Relaxed structures: TaPtS2Se2

Biaxial strain was applied to TaPtS2Se2 in the (0001) plane. Positive strain is tensile. Indices refer to the conventional cell of the ordered crystal (P-3m1). The atoms and the rest of the lattice relaxed, so that the only stress is the imposed one.

TaPtS2Se2 (P-3m1), -1% biaxial strain in the (0001) plane, relaxed in PBE+D3(BJ) (VASP):
{"group": "P-3m1", "cell": {"a": 3.476, "c": 11.156}, "sites": [["Pt", "1a", 0, 0, 0], ["S", "2d", "1/3", "2/3", 0.8864], ["Se", "2d", "1/3", "2/3", 0.3519], ["Ta", "1b", 0, 0, 0.5]]}

TaPtS2Se2 (P-3m1), -0.5% biaxial strain in the (0001) plane, relaxed in PBE+D3(BJ) (VASP):
{"group": "P-3m1", "cell": {"a": 3.494, "c": 11.101}, "sites": [["Pt", "1a", 0, 0, 0], ["S", "2d", "1/3", "2/3", 0.8868], ["Se", "2d", "1/3", "2/3", 0.3519], ["Ta", "1b", 0, 0, 0.5]]}

TaPtS2Se2 (P-3m1), +0.5% biaxial strain in the (0001) plane, relaxed in PBE+D3(BJ) (VASP):
{"group": "P-3m1", "cell": {"a": 3.529, "c": 10.994}, "sites": [["Pt", "1a", 0, 0, 0], ["S", "2d", "1/3", "2/3", 0.8875], ["Se", "2d", "1/3", "2/3", 0.3518], ["Ta", "1b", 0, 0, 0.5]]}

TaPtS2Se2 (P-3m1), +1% biaxial strain in the (0001) plane, relaxed in PBE+D3(BJ) (VASP):
{"group": "P-3m1", "cell": {"a": 3.546, "c": 10.94}, "sites": [["Pt", "1a", 0, 0, 0], ["S", "2d", "1/3", "2/3", 0.8879], ["Se", "2d", "1/3", "2/3", 0.3518], ["Ta", "1b", 0, 0, 0.5]]}

TaPtS2Se2 (P-3m1), +1% biaxial strain in the (0001) plane, other dimensions held, relaxed in PBE+D3(BJ) (VASP):
{"group": "P-3m1", "cell": {"a": 3.546, "c": 11.048}, "sites": [["Pt", "1a", 0, 0, 0], ["S", "2d", "1/3", "2/3", 0.8888], ["Se", "2d", "1/3", "2/3", 0.3531], ["Ta", "1b", 0, 0, 0.5]]}
